Crystal record: Mg2Pt6B (Fm-3m)

The starting structure is a calculated one from the Alexandria database (agm002361932).

Our DFT code relaxed the cell in r2SCAN, with our DFT code's soft PAW datasets, plane waves to 500 eV, Gaussian smearing of 0.1 eV. A copy was also relaxed with the hybrid HSE06 (our DFT code) and PBEsol (our DFT code).

Computing times, on virtual CPUs of a shared AMD EPYC server
Method | k-points | One run
r2SCAN (our DFT code) | 7×7×7 | 30 s on 1 CPU
PBEsol (our DFT code) | 7×7×7 | 18 s on 1 CPU
rSCAN (VASP) | 7×7×7 | not given
HSE06 (our DFT code) | 7×7×7 | 27 s on 8 CPUs
One run is the wall time to compute the 9-atom cell from scratch, at fixed geometry with those k-points, plus any analysis of its bands, orbitals and charges, which differs between methods.

The resistivity is only the part that phonons cause in a perfect, ordered crystal, by the Boltzmann equation with harmonic phonons and no thermal expansion. In tests, half of 74 compounds measured 1.1 to 2 times r2SCAN's value, or 1.2 to 2.1 times PBEsol's, in part from their defects. A quarter measured more, carbides often several times as much, and a few about a third less than was computed. Spin-orbit coupling is left out, and can matter with Pt: in tests with Ta, W, Re, Ir and Pt, leaving it out put the resistivity 4 to 36% low. HSE06 tends to make a metal's bands too wide and its moments too large, so a GGA is often nearer to measurement.

Property | r2SCAN | HSE06 | PBEsol
Formation energy (eV/atom) | −0.701 | −0.796 | −0.657
Volume per atom (Å³) | 14.65 | 14.57 | 14.47
Resistivity from phonons at 300 K (mean over directions), in μΩ cm | 19.8 | n/a | 20.3
Bulk modulus (GPa) | n/a | 203 | 209

It has no band gap in r2SCAN, and the states at the Fermi level are mainly Pt d. It has none in HSE06 either.

At 0 K, r2SCAN finds no imaginary vibration in a supercell of 72 atoms.

{"space_group": "Fm-3m (No. 225)", "abc_angstrom": [8.08, 8.08, 8.08], "angles": [90, 90, 90], "sites": [["B", "4a", 0, 0, 0], ["Mg", "8c", 0.25, 0.25, 0.25], ["Pt", "24e", 0, 0, 0.2574]]}